Relaxed structures: Hg2Mg5S4Se3

In Hg2Mg5S4Se3, every Hg atom was replaced by Be, Cd or Pb. Each began in the structure of Hg2Mg5S4Se3, and the atoms and the lattice relaxed within its symmetry.

Hg2Mg5S4Se3 (R3m), relaxed in r2SCAN (VASP):
{"group": "R3m", "cell": {"a": 4.143, "c": 70.894}, "sites": [["Hg", "3a", 0, 0, 0.2889], ["Hg", "3a", 0, 0, 0.9068], ["Mg", "3a", 0, 0, 0.0015], ["Mg", "3a", 0, 0, 0.4285], ["Mg", "3a", 0, 0, 0.5215], ["Mg", "3a", 0, 0, 0.713], ["Mg", "3a", 0, 0, 0.8062], ["S", "3a", 0, 0, 0.0361], ["S", "3a", 0, 0, 0.3253], ["S", "3a", 0, 0, 0.463], ["S", "3a", 0, 0, 0.9427], ["Se", "3a", 0, 0, 0.5579], ["Se", "3a", 0, 0, 0.7493], ["Se", "3a", 0, 0, 0.8426]]}

Be2Mg5S4Se3 (R3m), relaxed in PBEsol (VASP):
{"group": "R3m", "cell": {"a": 3.903, "c": 68.258}, "sites": [["Be", "3a", 0, 0, 0.0883], ["Be", "3a", 0, 0, 0.7158], ["Mg", "3a", 0, 0, 0.0062], ["Mg", "3a", 0, 0, 0.1891], ["Mg", "3a", 0, 0, 0.2908], ["Mg", "3a", 0, 0, 0.4693], ["Mg", "3a", 0, 0, 0.571], ["S", "3a", 0, 0, 0.0579], ["S", "3a", 0, 0, 0.5354], ["S", "3a", 0, 0, 0.6854], ["S", "3a", 0, 0, 0.9705], ["Se", "3a", 0, 0, 0.1518], ["Se", "3a", 0, 0, 0.2535], ["Se", "3a", 0, 0, 0.4316]]}

Cd2Mg5S4Se3 (R3m), relaxed in PBEsol (VASP):
{"group": "R3m", "cell": {"a": 4.124, "c": 70.322}, "sites": [["Cd", "3a", 0, 0, 0.093], ["Cd", "3a", 0, 0, 0.7118], ["Mg", "3a", 0, 0, 0.1934], ["Mg", "3a", 0, 0, 0.2875], ["Mg", "3a", 0, 0, 0.4776], ["Mg", "3a", 0, 0, 0.5714], ["Mg", "3a", 0, 0, 0.9993], ["S", "3a", 0, 0, 0.0571], ["S", "3a", 0, 0, 0.5367], ["S", "3a", 0, 0, 0.6758], ["S", "3a", 0, 0, 0.9644], ["Se", "3a", 0, 0, 0.1569], ["Se", "3a", 0, 0, 0.2509], ["Se", "3a", 0, 0, 0.441]]}

Pb2Mg5S4Se3 (R3m), unstable to distortion according to a learned potential, relaxed in PBEsol (VASP):
{"group": "R3m", "cell": {"a": 4.131, "c": 76.172}, "sites": [["Mg", "3a", 0, 0, 0.1971], ["Mg", "3a", 0, 0, 0.2832], ["Mg", "3a", 0, 0, 0.4853], ["Mg", "3a", 0, 0, 0.5711], ["Mg", "3a", 0, 0, 0.9911], ["Pb", "3a", 0, 0, 0.0972], ["Pb", "3a", 0, 0, 0.7065], ["S", "3a", 0, 0, 0.0582], ["S", "3a", 0, 0, 0.5387], ["S", "3a", 0, 0, 0.667], ["S", "3a", 0, 0, 0.9585], ["Se", "3a", 0, 0, 0.1629], ["Se", "3a", 0, 0, 0.249], ["Se", "3a", 0, 0, 0.451]]}

Pb2Mg5S4Se3 (R3m), held on the lattice of Hg2Mg5S4Se3, relaxed in r2SCAN (VASP):
{"group": "R3m", "cell": {"a": 4.143, "c": 70.892}, "sites": [["Mg", "3a", 0, 0, 0.1988], ["Mg", "3a", 0, 0, 0.2834], ["Mg", "3a", 0, 0, 0.488], ["Mg", "3a", 0, 0, 0.5715], ["Mg", "3a", 0, 0, 0.9906], ["Pb", "3a", 0, 0, 0.0983], ["Pb", "3a", 0, 0, 0.7059], ["S", "3a", 0, 0, 0.0577], ["S", "3a", 0, 0, 0.5379], ["S", "3a", 0, 0, 0.6647], ["S", "3a", 0, 0, 0.9567], ["Se", "3a", 0, 0, 0.1632], ["Se", "3a", 0, 0, 0.2477], ["Se", "3a", 0, 0, 0.4524]]}

Pb2Mg5S4Se3 (R3m), held on the lattice of Hg2Mg5S4Se3, relaxed in PBEsol (VASP):
{"group": "R3m", "cell": {"a": 4.137, "c": 70.491}, "sites": [["Mg", "3a", 0, 0, 0.199], ["Mg", "3a", 0, 0, 0.2837], ["Mg", "3a", 0, 0, 0.488], ["Mg", "3a", 0, 0, 0.5714], ["Mg", "3a", 0, 0, 0.9909], ["Pb", "3a", 0, 0, 0.098], ["Pb", "3a", 0, 0, 0.7059], ["S", "3a", 0, 0, 0.0576], ["S", "3a", 0, 0, 0.5376], ["S", "3a", 0, 0, 0.6649], ["S", "3a", 0, 0, 0.9568], ["Se", "3a", 0, 0, 0.1631], ["Se", "3a", 0, 0, 0.2478], ["Se", "3a", 0, 0, 0.452]]}
